GdCdAsO (P4/nmm)

This crystal was modelled from GdZnAsO (P4/nmm) by replacing Zn by Cd.

Method
Structure relaxed by PBEsol in the program VASP. Also run on that structure: the hybrid HSE06 (VASP) and LDA+U+SOC (VASP; U = 6 eV on Gd f).

Computing times, on virtual CPUs of a shared Intel Xeon server
Method | k-points | One run
PBEsol (VASP) | 6×6×3 | 2.9 min on 12 CPUs
LDA+U+SOC (VASP) | 6×6×3 | 30 min on 4 CPUs
r2SCAN (VASP) | 6×6×3 | 7.2 min on 16 CPUs
v2-sregTM (VASP) | 6×6×3 | 19 min on 2 CPUs
LC-ωPBE (VASP) | 4×4×2 | 22 min on 16 CPUs
HSE06 (VASP) | 4×4×2 | 18 min on 16 CPUs
One run is the wall time to compute the 8-atom cell from scratch, at fixed geometry with those k-points, plus any analysis of its bands, orbitals and charges, which differs between methods.

PBEsol: Without U the 4f levels lie too near the Fermi level. HSE06: An open 4f shell can settle in one of several states. LDA+U+SOC: An open 4f shell can settle in one of several states; the spins' axis needn't be the easy one; the orbital moments and any gap depend on which of an open shell's states the run finds, which needn't be the lowest. The spins were started parallel, and another order may lie lower.

Structure
Tetragonal, P4/nmm (No. 129, origin choice 1), with a = 4.080 Å, c = 8.975 Å
O 2b (0, 0, 1/2)
Cd 2a (0, 0, 0)
As 2c (0, 1/2, 0.205)
Gd 2c (1/2, 0, 0.382)

Stability
At 0 K, the machine-learned potential MACE-MPA-0 finds it unstable, with imaginary vibration in a supercell of 32 atoms (down to 26i cm⁻¹).

Properties
Property | Method and value
Band gap (eV) | PBEsol gives 0.71, HSE06 gives 1.67, LDA+U+SOC gives 0.64
Formation energy (eV/atom) | PBEsol gives −1.770
Spin moment per atom (μB) | PBEsol gives 1.75, HSE06 gives 1.75, LDA+U+SOC gives 1.74
Volume per atom (Å³) | PBEsol gives 18.68

In PBEsol the valence edge is mainly As p; the conduction edge is mainly Gd f. LC-ωPBE typically makes a semiconductor's gap 4.5 eV too wide. The hybrid LC-ωPBE in the program VASP disagrees on the band gap, giving 5.96 eV.